Relaxed structures: LaNiO3

A uniaxial stress strained LaNiO3 along [1-100]. Positive strain is tensile. The atoms and the rest of the lattice relaxed, so that the only stress is the imposed one.

LaNiO3 (R-3c), relaxed in r2SCAN+SOC:
{"group": "R-3c", "cell": {"a": 5.425, "c": 13.084}, "sites": [["La", "6a", 0, 0, 0.25], ["Ni", "6b", 0, 0, 0], ["O", "18e", 0, 0.4565, 0.25]]}

LaNiO3 (R-3c), relaxed in HSE06:
{"group": "R-3c", "cell": {"a": 5.404, "c": 13.048}, "sites": [["La", "6a", 0, 0, 0.25], ["Ni", "6b", 0, 0, 0], ["O", "18e", 0, 0.4569, 0.25]]}

LaNiO3 (R-3c), -1.2% uniaxial strain along [1-100], relaxed in r2SCAN (doubtful: the cells may differ in a second way, such as a distortion that only some of them made, so their differences needn't come from the stated change):
{"group": "C2/c", "cell": {"a": 9.286, "b": 5.402, "c": 5.361, "beta": 124.32}, "sites": [["La", "4e", 0, 0.2493, 0.75], ["Ni", "4d", 0.25, 0.25, 0.5], ["O", "4e", 0, 0.2152, 0.25], ["O", "8f", 0.233, 0.4713, 0.2042]]}

LaNiO3 (R-3c), -1.2% uniaxial strain along [1-100], relaxed in PBEsol (doubtful: the cells may differ in a second way, such as a distortion that only some of them made, so their differences needn't come from the stated change):
{"group": "C2/c", "cell": {"a": 9.257, "b": 5.352, "c": 5.313, "beta": 123.92}, "sites": [["La", "4e", 0, 0.2491, 0.75], ["Ni", "4d", 0.25, 0.25, 0.5], ["O", "4e", 0, 0.2188, 0.25], ["O", "8f", 0.2352, 0.4636, 0.1987]]}

LaNiO3 (R-3c), -1.2% uniaxial strain along [1-100], relaxed in HSE06 (doubtful: the cells may differ in a second way, such as a distortion that only some of them made, so their differences needn't come from the stated change):
{"group": "C2/c", "cell": {"a": 9.249, "b": 5.375, "c": 5.334, "beta": 124.1}, "sites": [["La", "4e", 0, 0.2496, 0.75], ["Ni", "4d", 0.25, 0.25, 0.5], ["O", "4e", 0, 0.2176, 0.25], ["O", "8f", 0.234, 0.4696, 0.2036]]}

LaNiO3 (R-3c), +1.2% uniaxial strain along [1-100], relaxed in r2SCAN:
{"group": "C2/c", "cell": {"a": 9.322, "b": 5.37, "c": 5.364, "beta": 123.89}, "sites": [["La", "4e", 0, 0.25, 0.75], ["Ni", "4d", 0.25, 0.25, 0.5], ["O", "4e", 0, 0.2227, 0.25], ["O", "8f", 0.2364, 0.4659, 0.2023]]}

LaNiO3 (R-3c), +1.2% uniaxial strain along [1-100], relaxed in PBEsol:
{"group": "C2/c", "cell": {"a": 9.274, "b": 5.331, "c": 5.317, "beta": 123.61}, "sites": [["La", "4e", 0, 0.2498, 0.75], ["Ni", "4d", 0.25, 0.25, 0.5], ["O", "4e", 0, 0.2232, 0.25], ["O", "8f", 0.237, 0.4609, 0.1979]]}

LaNiO3 (R-3c), +1.2% uniaxial strain along [1-100], relaxed in r2SCAN+SOC:
{"group": "C2/c", "cell": {"a": 9.323, "b": 5.371, "c": 5.364, "beta": 123.9}, "sites": [["La", "4e", 0, 0.25, 0.75], ["Ni", "4d", 0.25, 0.25, 0.5], ["O", "4e", 0, 0.2228, 0.25], ["O", "8f", 0.2364, 0.4658, 0.2023]]}

LaNiO3 (R-3c), +2.4% uniaxial strain along [1-100], relaxed in r2SCAN:
{"group": "C2/c", "cell": {"a": 9.308, "b": 5.351, "c": 5.373, "beta": 123.19}, "sites": [["La", "4e", 0, 0.2513, 0.75], ["Ni", "4d", 0.25, 0.25, 0.5], ["O", "4e", 0, 0.222, 0.25], ["O", "8f", 0.2353, 0.464, 0.1994]]}

LaNiO3 (R-3c), +2.4% uniaxial strain along [1-100], relaxed in PBEsol:
{"group": "C2/c", "cell": {"a": 9.251, "b": 5.315, "c": 5.324, "beta": 122.87}, "sites": [["La", "4e", 0, 0.2488, 0.75], ["Ni", "4d", 0.25, 0.25, 0.5], ["O", "4e", 0, 0.2793, 0.25], ["O", "8f", 0.2347, 0.0404, 0.1947]]}

LaNiO3 (R-3c), +2.4% uniaxial strain along [1-100], relaxed in r2SCAN+SOC:
{"group": "C2/c", "cell": {"a": 9.312, "b": 5.351, "c": 5.372, "beta": 123.2}, "sites": [["La", "4e", 0, 0.2513, 0.75], ["Ni", "4d", 0.25, 0.25, 0.5], ["O", "4e", 0, 0.2224, 0.25], ["O", "8f", 0.2355, 0.4637, 0.1995]]}

LaNiO3 (R-3c), +2.4% uniaxial strain along [1-100], relaxed in HSE06:
{"group": "C2/c", "cell": {"a": 9.391, "b": 5.295, "c": 5.314, "beta": 123.17}, "sites": [["La", "4e", 0, 0.249, 0.75], ["Ni", "4d", 0.25, 0.25, 0.5], ["O", "4e", 0, 0.2653, 0.25], ["O", "8f", 0.2415, 0.0414, 0.2001]]}

LaNiO3 (R-3c), +2.4% uniaxial strain along [1-100], other dimensions held, relaxed in r2SCAN:
{"group": "C2/c", "cell": {"a": 9.293, "b": 5.426, "c": 5.414, "beta": 123.46}, "sites": [["La", "4e", 0, 0.2508, 0.75], ["Ni", "4d", 0.25, 0.25, 0.5], ["O", "4e", 0, 0.2096, 0.25], ["O", "8f", 0.2293, 0.4693, 0.1987]]}

LaNiO3 (R-3c), +2.4% uniaxial strain along [1-100], other dimensions held, relaxed in PBEsol:
{"group": "C2/c", "cell": {"a": 9.203, "b": 5.409, "c": 5.371, "beta": 123.12}, "sites": [["La", "4e", 0, 0.2509, 0.75], ["Ni", "4d", 0.25, 0.25, 0.5], ["O", "4e", 0, 0.2044, 0.25], ["O", "8f", 0.2267, 0.4672, 0.1942]]}

LaNiO3 (R-3c), +2.4% uniaxial strain along [1-100], other dimensions held, relaxed in r2SCAN+SOC:
{"group": "C2/c", "cell": {"a": 9.294, "b": 5.425, "c": 5.414, "beta": 123.48}, "sites": [["La", "4e", 0, 0.2508, 0.75], ["Ni", "4d", 0.25, 0.25, 0.5], ["O", "4e", 0, 0.2097, 0.25], ["O", "8f", 0.2294, 0.4692, 0.1987]]}

LaNiO3 (R-3c), +2.4% uniaxial strain along [1-100], other dimensions held, relaxed in HSE06:
{"group": "C2/c", "cell": {"a": 9.267, "b": 5.404, "c": 5.397, "beta": 123.53}, "sites": [["La", "4e", 0, 0.2508, 0.75], ["Ni", "4d", 0.25, 0.25, 0.5], ["O", "4e", 0, 0.2108, 0.25], ["O", "8f", 0.2298, 0.4693, 0.1987]]}
